Computed properties of In4AlGaN6 (Pm)

In4AlGaN6 was modelled from In2GaAs3 (P3m1; itself made from InAs by substitution) by replacing As by N, then making a 1 + 1 superlattice of Ga and Al (11-20) planes ({110} on the underlying cubic axes).

VASP relaxed the cell in PBEsol, with PBE PAW potentials (N, Al, Ga_d, In_d), a 520 eV cutoff, Gaussian smearing of 0.02 eV. That geometry also served for the hybrid B3LYP (VASP). A copy was also relaxed with the machine-learned potential PET-OMAD-S+D3(BJ).

Computing times, on virtual CPUs of a shared server
Method | k-points | One run
PBEsol (VASP) | 7×4×3 | not given
rSCAN (GPAW) | 7×4×3 | 11 min on 8 CPUs
B3LYP (VASP) | 4×3×2 | not given
PET-OMAD-S+D3(BJ) | n/a | under 1 s on 1 CPU
One run is the wall time to compute the 12-atom cell from scratch, at fixed geometry with those k-points, plus any analysis of its bands, orbitals and charges, which differs between methods.

Property | Method and value
Band gap (eV) | PBEsol gives 0.13, B3LYP gives 1.63
Formation energy (eV/atom) | PBEsol gives −0.285, PET-OMAD-S+D3(BJ) gives −0.334
Volume per atom (Å³) | PBEsol gives 13.94, PET-OMAD-S+D3(BJ) gives 13.70
Bulk modulus (GPa) | PET-OMAD-S+D3(BJ) gives 152

The PBEsol gap is so narrow that the bands may be crossed or inverted. The tight-binding model GFN1-xTB disagrees on the bulk modulus, giving 83 GPa.

At 0 K, PET-OMAD-S+D3(BJ) finds no imaginary vibration in a supercell of 24 atoms.

data_In4AlGaN6
_symmetry_space_group_name_H-M 'Pm'
_symmetry_Int_Tables_number 6
_cell_length_a 5.878
_cell_length_b 3.394
_cell_length_c 8.385
_cell_angle_alpha 90
_cell_angle_beta 90.03
_cell_angle_gamma 90
loop_
_atom_site_label
_atom_site_fract_x
_atom_site_fract_y
_atom_site_fract_z
Al1 0.6663 0 0.0862
Ga1 0.1666 0.5 0.0862
N1 0.9924 0 0.0189
N2 0.5079 0.5 0.0213
N3 0.666 0 0.3089
N4 0.1671 0.5 0.315
N5 0.3339 0 0.6649
N6 0.8329 0.5 0.6615
In1 0.3349 0 0.4095
In2 0.8317 0.5 0.4066
In3 0.999 0 0.7594
In4 0.5012 0.5 0.7617